Relaxed structures: Ir7Ni3

Biaxial strain was applied to Ir7Ni3 in the (001) plane. Positive strain is tensile. Indices refer to the conventional cell of the ordered crystal (C2/m). On the cubic axes of the simpler crystal in which Ni and Ir aren't told apart, (001) is of the type {320}. The atoms and the rest of the lattice relaxed, so that the only stress is the imposed one.

Ir7Ni3 (C2/m), +0.75% biaxial strain in the (001) plane, spin-polarized, relaxed in PBEsol (VASP):
{"group": "C2/m", "cell": {"a": 13.616, "b": 3.778, "c": 5.269, "beta": 102.33}, "sites": [["Ir", "2c", 0, 0, 0.5], ["Ir", "4i", 0.0992, 0.5, 0.8078], ["Ir", "4i", 0.1034, 0.5, 0.3075], ["Ir", "4i", 0.2028, 0, 0.1119], ["Ni", "2a", 0, 0, 0], ["Ni", "4i", 0.1958, 0, 0.6032]]}

Ir7Ni3 (C2/m), +1.5% biaxial strain in the (001) plane, spin-polarized, relaxed in PBEsol (VASP):
{"group": "C2/m", "cell": {"a": 13.717, "b": 3.806, "c": 5.246, "beta": 102.71}, "sites": [["Ir", "2c", 0, 0, 0.5], ["Ir", "4i", 0.0993, 0.5, 0.8078], ["Ir", "4i", 0.1033, 0.5, 0.3074], ["Ir", "4i", 0.203, 0, 0.1123], ["Ni", "2a", 0, 0, 0], ["Ni", "4i", 0.1955, 0, 0.604]]}

Ir7Ni3 (C2/m), +2.25% biaxial strain in the (001) plane, spin-polarized, relaxed in PBEsol (VASP):
{"group": "C2/m", "cell": {"a": 13.819, "b": 3.834, "c": 5.225, "beta": 103.1}, "sites": [["Ir", "2c", 0, 0, 0.5], ["Ir", "4i", 0.0993, 0.5, 0.808], ["Ir", "4i", 0.1032, 0.5, 0.3076], ["Ir", "4i", 0.2033, 0, 0.113], ["Ni", "2a", 0, 0, 0], ["Ni", "4i", 0.195, 0, 0.6049]]}

Ir7Ni3 (C2/m), +2.25% biaxial strain in the (001) plane, other dimensions held, spin-polarized, relaxed in PBEsol (VASP):
{"group": "C2/m", "cell": {"a": 13.818, "b": 3.834, "c": 5.3, "beta": 102.22}, "sites": [["Ir", "2c", 0, 0, 0.5], ["Ir", "4i", 0.1001, 0.5, 0.8061], ["Ir", "4i", 0.1021, 0.5, 0.3047], ["Ir", "4i", 0.2025, 0, 0.11], ["Ni", "2a", 0, 0, 0], ["Ni", "4i", 0.1955, 0, 0.6025]]}
